Relaxed structures: TaNiGa

Biaxial strain was applied to TaNiGa in the (010) plane. Positive strain is tensile. Indices refer to the conventional cell of the ordered crystal (Cmcm). On the tetragonal axes of the simpler crystal in which Ga and Ta aren't told apart, (010) is of the type {001}. The atoms and the rest of the lattice relaxed, so that the only stress is the imposed one.

TaNiGa (Cmcm), -1% biaxial strain in the (010) plane, relaxed in r2SCAN (VASP):
{"group": "Cmcm", "cell": {"a": 3.927, "b": 11.071, "c": 3.881}, "sites": [["Ga", "4c", 0, 0.3965, 0.75], ["Ni", "4c", 0, 0.2566, 0.25], ["Ta", "4c", 0, 0.0933, 0.75]]}

TaNiGa (Cmcm), -1% biaxial strain in the (010) plane, relaxed in PBEsol (VASP):
{"group": "Cmcm", "cell": {"a": 3.908, "b": 11.097, "c": 3.842}, "sites": [["Ga", "4c", 0, 0.3972, 0.75], ["Ni", "4c", 0, 0.2571, 0.25], ["Ta", "4c", 0, 0.0932, 0.75]]}

TaNiGa (Cmcm), -2% biaxial strain in the (010) plane, relaxed in r2SCAN (VASP):
{"group": "Cmcm", "cell": {"a": 3.888, "b": 11.223, "c": 3.841}, "sites": [["Ga", "4c", 0, 0.3965, 0.75], ["Ni", "4c", 0, 0.2569, 0.25], ["Ta", "4c", 0, 0.0926, 0.75]]}

TaNiGa (Cmcm), -2% biaxial strain in the (010) plane, relaxed in PBEsol (VASP):
{"group": "Cmcm", "cell": {"a": 3.869, "b": 11.252, "c": 3.803}, "sites": [["Ga", "4c", 0, 0.3971, 0.75], ["Ni", "4c", 0, 0.2574, 0.25], ["Ta", "4c", 0, 0.0925, 0.75]]}

TaNiGa (Cmcm), -3% biaxial strain in the (010) plane, relaxed in r2SCAN (VASP):
{"group": "Cmcm", "cell": {"a": 3.848, "b": 11.385, "c": 3.802}, "sites": [["Ga", "4c", 0, 0.3964, 0.75], ["Ni", "4c", 0, 0.2572, 0.25], ["Ta", "4c", 0, 0.092, 0.75]]}

TaNiGa (Cmcm), -3% biaxial strain in the (010) plane, relaxed in PBEsol (VASP):
{"group": "Cmcm", "cell": {"a": 3.829, "b": 11.404, "c": 3.764}, "sites": [["Ga", "4c", 0, 0.397, 0.75], ["Ni", "4c", 0, 0.2574, 0.25], ["Ta", "4c", 0, 0.0918, 0.75]]}

TaNiGa (Cmcm), -3% biaxial strain in the (010) plane, other dimensions held, relaxed in r2SCAN (VASP):
{"group": "Cmcm", "cell": {"a": 3.848, "b": 10.925, "c": 3.802}, "sites": [["Ga", "4c", 0, 0.3978, 0.75], ["Ni", "4c", 0, 0.2557, 0.25], ["Ta", "4c", 0, 0.0931, 0.75]]}

TaNiGa (Cmcm), -3% biaxial strain in the (010) plane, other dimensions held, relaxed in PBEsol (VASP):
{"group": "Cmcm", "cell": {"a": 3.829, "b": 10.946, "c": 3.764}, "sites": [["Ga", "4c", 0, 0.3983, 0.75], ["Ni", "4c", 0, 0.2561, 0.25], ["Ta", "4c", 0, 0.093, 0.75]]}
